Relaxed structures: Mg2Hg3Zn3S8

Biaxial strain was applied to Mg2Hg3Zn3S8 in the (0001) plane. Positive strain is tensile. Indices refer to the conventional cell of the ordered crystal (P3m1). The atoms and the rest of the lattice relaxed, so that the only stress is the imposed one.

Mg2Hg3Zn3S8 (P3m1), -2% biaxial strain in the (0001) plane, relaxed in PBE (VASP):
{"group": "P3m1", "cell": {"a": 3.952, "c": 26.953}, "sites": [["Hg", "1b", "1/3", "2/3", 0.0084], ["Hg", "1b", "1/3", "2/3", 0.2594], ["Hg", "1c", "2/3", "1/3", 0.8722], ["Mg", "1b", "1/3", "2/3", 0.5005], ["Mg", "1b", "1/3", "2/3", 0.7389], ["S", "1b", "1/3", "2/3", 0.1031], ["S", "1b", "1/3", "2/3", 0.3539], ["S", "1b", "1/3", "2/3", 0.5918], ["S", "1b", "1/3", "2/3", 0.8299], ["S", "1c", "2/3", "1/3", 0.2174], ["S", "1c", "2/3", "1/3", 0.4688], ["S", "1c", "2/3", "1/3", 0.7073], ["S", "1c", "2/3", "1/3", 0.9662], ["Zn", "1c", "2/3", "1/3", 0.1303], ["Zn", "1c", "2/3", "1/3", 0.3816], ["Zn", "1c", "2/3", "1/3", 0.6203]]}

Mg2Hg3Zn3S8 (P3m1), -1% biaxial strain in the (0001) plane, relaxed in PBE (VASP):
{"group": "P3m1", "cell": {"a": 3.992, "c": 26.753}, "sites": [["Hg", "1b", "1/3", "2/3", 0.0076], ["Hg", "1b", "1/3", "2/3", 0.2587], ["Hg", "1c", "2/3", "1/3", 0.8714], ["Mg", "1b", "1/3", "2/3", 0.5002], ["Mg", "1b", "1/3", "2/3", 0.7385], ["S", "1b", "1/3", "2/3", 0.1033], ["S", "1b", "1/3", "2/3", 0.3544], ["S", "1b", "1/3", "2/3", 0.5923], ["S", "1b", "1/3", "2/3", 0.8304], ["S", "1c", "2/3", "1/3", 0.2179], ["S", "1c", "2/3", "1/3", 0.4694], ["S", "1c", "2/3", "1/3", 0.7079], ["S", "1c", "2/3", "1/3", 0.9665], ["Zn", "1c", "2/3", "1/3", 0.13], ["Zn", "1c", "2/3", "1/3", 0.3814], ["Zn", "1c", "2/3", "1/3", 0.6202]]}

Mg2Hg3Zn3S8 (P3m1), +1% biaxial strain in the (0001) plane, relaxed in PBE (VASP):
{"group": "P3m1", "cell": {"a": 4.073, "c": 26.351}, "sites": [["Hg", "1b", "1/3", "2/3", 0.0058], ["Hg", "1b", "1/3", "2/3", 0.2573], ["Hg", "1c", "2/3", "1/3", 0.8697], ["Mg", "1b", "1/3", "2/3", 0.4995], ["Mg", "1b", "1/3", "2/3", 0.7376], ["S", "1b", "1/3", "2/3", 0.1038], ["S", "1b", "1/3", "2/3", 0.3552], ["S", "1b", "1/3", "2/3", 0.5933], ["S", "1b", "1/3", "2/3", 0.8313], ["S", "1c", "2/3", "1/3", 0.2189], ["S", "1c", "2/3", "1/3", 0.4708], ["S", "1c", "2/3", "1/3", 0.7092], ["S", "1c", "2/3", "1/3", 0.9671], ["Zn", "1c", "2/3", "1/3", 0.1292], ["Zn", "1c", "2/3", "1/3", 0.3813], ["Zn", "1c", "2/3", "1/3", 0.62]]}

Mg2Hg3Zn3S8 (P3m1), +2% biaxial strain in the (0001) plane, relaxed in PBE (VASP):
{"group": "P3m1", "cell": {"a": 4.113, "c": 26.15}, "sites": [["Hg", "1b", "1/3", "2/3", 0.0049], ["Hg", "1b", "1/3", "2/3", 0.2566], ["Hg", "1c", "2/3", "1/3", 0.8689], ["Mg", "1b", "1/3", "2/3", 0.4992], ["Mg", "1b", "1/3", "2/3", 0.7372], ["S", "1b", "1/3", "2/3", 0.104], ["S", "1b", "1/3", "2/3", 0.3557], ["S", "1b", "1/3", "2/3", 0.5937], ["S", "1b", "1/3", "2/3", 0.8317], ["S", "1c", "2/3", "1/3", 0.2194], ["S", "1c", "2/3", "1/3", 0.4715], ["S", "1c", "2/3", "1/3", 0.7098], ["S", "1c", "2/3", "1/3", 0.9674], ["Zn", "1c", "2/3", "1/3", 0.1289], ["Zn", "1c", "2/3", "1/3", 0.3813], ["Zn", "1c", "2/3", "1/3", 0.6199]]}

Mg2Hg3Zn3S8 (P3m1), +2% biaxial strain in the (0001) plane, other dimensions held, relaxed in PBE (VASP):
{"group": "P3m1", "cell": {"a": 4.113, "c": 26.552}, "sites": [["Hg", "1b", "1/3", "2/3", 0.0054], ["Hg", "1b", "1/3", "2/3", 0.2569], ["Hg", "1c", "2/3", "1/3", 0.8696], ["Mg", "1b", "1/3", "2/3", 0.4995], ["Mg", "1b", "1/3", "2/3", 0.7378], ["S", "1b", "1/3", "2/3", 0.1036], ["S", "1b", "1/3", "2/3", 0.355], ["S", "1b", "1/3", "2/3", 0.5933], ["S", "1b", "1/3", "2/3", 0.8316], ["S", "1c", "2/3", "1/3", 0.219], ["S", "1c", "2/3", "1/3", 0.4707], ["S", "1c", "2/3", "1/3", 0.7094], ["S", "1c", "2/3", "1/3", 0.9672], ["Zn", "1c", "2/3", "1/3", 0.1293], ["Zn", "1c", "2/3", "1/3", 0.3813], ["Zn", "1c", "2/3", "1/3", 0.6202]]}
